Pr2Cr21C6 (Fm-3m)

The starting structure is that of Tm2Ni21B6 (Fm-3m), with Tm replaced by Pr, Ni replaced by Cr, and B replaced by C.

Method
VASP relaxed the atoms and the lattice in PBE, with PBE PAW potentials (C, Cr_pv, Pr_3), a 520 eV cutoff, Gaussian smearing of 0.1 eV and 4×4×4 k-points along the computed cell's own vectors. The spins are collinear and spin–orbit coupling is left out, so no moment has an orbital part. An atom's moment is the part within a sphere round it, so the atoms' moments needn't add up to the cell's. In a test, such moments on V to Ni lay typically 0.2 to 0.4 μB from measured ordered moments.

Computing times, on virtual CPUs of a shared Intel Xeon server
Method | k-points | Work | Runs | Total CPU time
PBE (VASP) | 4×4×4 | 1 cell of 29 atoms, relaxed | 2 | 82 min
A total includes any relaxation, mostly from another method's geometry, and further runs for band edges, spin states, other properties or references, whose cells and meshes can differ.

A machine-learned potential finds that the relaxed structure, once disturbed, distorts and gains about 21 meV per atom or more. The 4f electrons of Pr are frozen in the core, as in Pr³⁺, so no computed moment includes theirs. By Hund's rules the free ion has 3.2 μB, from spin and orbit together, and a crystal's field can lower that. The PBE formation energy is against the pure elements, each relaxed by the same method, and has no fitted corrections. In a test on known compounds, such values lay typically 0.05 eV per atom from measured enthalpies, and over 0.18 in one case of ten.

Structure
The crystal is cubic (Fm-3m). Its 29-atom cell in POSCAR format:
Pr2Cr21C6
1.0
0 5.4362 5.4362
5.4362 0 5.4362
5.4362 5.4362 0
C Cr Pr
6 21 2
Direct
0.7288 0.7288 0.2712
0.7288 0.2712 0.7288
0.2712 0.7288 0.7288
0.2712 0.2712 0.7288
0.2712 0.7288 0.2712
0.7288 0.2712 0.2712
0.8258 0.3914 0.3914
0.1742 0.6086 0.6086
0.6086 0.6086 0.6086
0.6086 0.6086 0.1742
0.3914 0.8258 0.3914
0.6682 0.3318 0
0 0.3318 0.6682
0.3914 0.3914 0.3914
0 0 0.3318
0 0 0.6682
0 0.3318 0
0.6682 0 0.3318
0.3318 0 0
0 0.6682 0
0.3318 0 0.6682
0 0.6682 0.3318
0.3318 0.6682 0
0.6086 0.1742 0.6086
0 0 0
0.6682 0 0
0.3914 0.3914 0.8258
0.25 0.25 0.25
0.75 0.75 0.75

Spin moments in μB, without the 4f electrons of Pr, in the same order of atoms:
PBE: 0.00 0.00 0.00 0.00 0.00 0.00 −0.02 −0.02 −0.02 −0.02 −0.02 −0.02 −0.02 −0.02 −0.02 −0.02 −0.02 −0.02 −0.02 −0.02 −0.02 −0.02 −0.02 −0.02 0.71 −0.02 −0.02 0.00 0.00

Results
Property | Method and value
Net spin moment of the 29-atom cell, without the 4f electrons of Pr | PBE gives 0.35 μB
Formation energy | PBE gives 0.179 eV/atom
Volume | PBE gives 11.08 Å³ per atom

In PBE the state given has parallel spins, and no gap or one of under 0.1 eV. Its spins started with sizes of 3 μB on Cr. The crystal was relaxed from a start with parallel spins. No other order was tried, so the true one is left open. The relaxation kept the symmetry of the atoms and their starting spins. Any distortions of under 0.02 Å were then averaged out.

As the formation energy is positive, the crystal is unstable against its elements in this method.